Relaxed structures: WP

The outermost plane of P on both faces of a (100) film of WP was replaced by N, Sb or Bi. The film has 12 atoms in its cell. They relaxed, at the in-plane lattice that an earlier step gave it.

A (100) film of WP, about 8 Å thick, relaxed in PBEsol (VASP):
12
Lattice="3.2279 0 0 0 6.2289 0 0 0 20.7634" pbc="T T F"
P 2.421 5.828 6.679
W 2.421 1.897 7.626
W 0.807 4.225 7.649
P 0.807 0.34 8.513
P 2.421 3.524 9.394
W 2.421 1.17 10.336
W 0.807 5.059 10.428
P 0.807 2.705 11.37
P 2.421 5.889 12.25
W 2.421 2.004 13.115
W 0.807 4.332 13.138
P 0.807 0.401 14.085

A (100) film of WP, about 8 Å thick, with N for the outermost P, relaxed in PBEsol (VASP):
12
Lattice="3.2279 0 0 0 6.2289 0 0 0 20.415" pbc="T T F"
N 2.421 3.908 6.381
W 0.807 4.227 7.384
W 2.421 2.045 7.473
P 0.807 0.353 8.276
P 2.421 3.505 9.307
W 2.421 1.165 10.135
W 0.807 5.064 10.28
P 0.807 2.724 11.108
P 2.421 5.876 12.139
W 0.807 4.184 12.942
W 2.421 2.002 13.031
N 0.807 2.321 14.034

A (100) film of WP, about 8 Å thick, with Sb for the outermost P, relaxed in PBEsol (VASP):
12
Lattice="3.2279 0 0 0 6.2289 0 0 0 20.415" pbc="T T F"
Sb 2.421 5.825 5.795
W 2.421 1.963 7.432
W 0.807 4.144 7.487
P 0.807 0.304 8.304
P 2.421 3.543 9.231
W 2.421 1.149 10.106
W 0.807 5.08 10.309
P 0.807 2.686 11.184
P 2.421 5.925 12.111
W 2.421 2.085 12.928
W 0.807 4.265 12.983
Sb 0.807 0.404 14.62

A (100) film of WP, about 8 Å thick, with Bi for the outermost P, relaxed in PBEsol (VASP):
12
Lattice="3.2279 0 0 0 6.2289 0 0 0 20.415" pbc="T T F"
Bi 2.421 5.828 5.586
W 2.421 1.974 7.423
W 0.807 4.132 7.479
P 0.807 0.293 8.304
P 2.421 3.551 9.226
W 2.421 1.145 10.092
W 0.807 5.084 10.323
P 0.807 2.678 11.189
P 2.421 5.936 12.111
W 2.421 2.097 12.936
W 0.807 4.255 12.992
Bi 0.807 0.4 14.829
